Relaxed structures: TlCu2InCl6

In TlCu2InCl6, a fraction x of the Cu atoms was replaced by Ag. Every composition used one cell of 10 atoms with 2 of these sites, and the atoms and the lattice relaxed.

TlCu2InCl6 (R-3), relaxed in LDA (GPAW):
{"group": "R-3", "cell": {"a": 6.454, "c": 21.001}, "sites": [["Cl", "18f", 0.0056, 0.6829, 0.432], ["Cu", "6c", 0, 0, 0.2252], ["In", "3b", 0, 0, 0.5], ["Tl", "3a", 0, 0, 0]]}

TlCuAgInCl6 (R3), relaxed in PBEsol (our DFT code) (doubtful: two programs disagree under PBEsol):
{"group": "R3", "cell": {"a": 6.641, "c": 21.548}, "sites": [["Ag", "3a", 0, 0, 0.1721], ["Cl", "9b", 0.0115, 0.3611, 0.1059], ["Cl", "9b", 0.0275, 0.683, 0.2407], ["Cu", "3a", 0, 0, 0.782], ["In", "3a", 0, 0, 0.5117], ["Tl", "3a", 0, 0, 0.9946]]}

TlCuAgInCl6 (R3), relaxed in LDA (GPAW):
{"group": "R3", "cell": {"a": 6.595, "c": 19.776}, "sites": [["Ag", "3a", 0, 0, 0.1645], ["Cl", "9b", 0.0133, 0.3691, 0.1022], ["Cl", "9b", 0.0403, 0.7067, 0.2474], ["Cu", "3a", 0, 0, 0.7767], ["In", "3a", 0, 0, 0.5152], ["Tl", "3a", 0, 0, 0.9949]]}

TlAg2InCl6 (R-3), relaxed in PBEsol (our DFT code):
{"group": "R-3", "cell": {"a": 6.705, "c": 21.761}, "sites": [["Ag", "6c", 0, 0, 0.1714], ["Cl", "18f", 0.0031, 0.3131, 0.5659], ["In", "3b", 0, 0, 0.5], ["Tl", "3a", 0, 0, 0]]}

TlAg2InCl6 (R-3), relaxed in LDA (GPAW):
{"group": "R-3", "cell": {"a": 6.58, "c": 20.781}, "sites": [["Ag", "6c", 0, 0, 0.1643], ["Cl", "18f", 0.0099, 0.3182, 0.4314], ["In", "3b", 0, 0, 0.5], ["Tl", "3a", 0, 0, 0]]}
